Relaxed structures: Co3PdB2

In Co3PdB2, the spins of the Co atoms were started parallel, alternating in sign from one plane of Co to the next, or absent. Indices refer to the conventional cell of the ordered crystal (Fmm2). On the tetragonal axes of the simpler crystal in which Co and Pd aren't told apart, (100) is of the type {001}. The atoms, the lattice and the sizes of the moments relaxed in each state.

Co3PdB2 (Fmm2), spins ferromagnetic, relaxed in PBEsol (Quantum ESPRESSO):
{"group": "Fmm2", "cell": {"a": 4.329, "b": 7.199, "c": 7.123}, "sites": [["B", "8b", 0.25, 0.25, 0.2568], ["Co", "4a", 0, 0, 0.3239], ["Co", "8c", 0, 0.1682, 0.0007], ["Pd", "4a", 0, 0, 0.6612]]}

Co3PdB2 (Fmm2), spins alternating (100) planes, relaxed in PBEsol (Quantum ESPRESSO):
{"group": "Fmm2", "cell": {"a": 4.322, "b": 7.177, "c": 7.091}, "sites": [["B", "8b", 0.25, 0.25, 0.2572], ["Co", "4a", 0, 0, 0.3238], ["Co", "8c", 0, 0.1688, 0.0002], ["Pd", "4a", 0, 0, 0.6616]]}

Co3PdB2 (Fmm2), no spin, relaxed in PBEsol (Quantum ESPRESSO):
{"group": "Fmm2", "cell": {"a": 4.286, "b": 7.163, "c": 7.137}, "sites": [["B", "8b", 0.25, 0.25, 0.2581], ["Co", "4a", 0, 0, 0.3253], ["Co", "8c", 0, 0.1678, 0.9992], ["Pd", "4a", 0, 0, 0.6603]]}
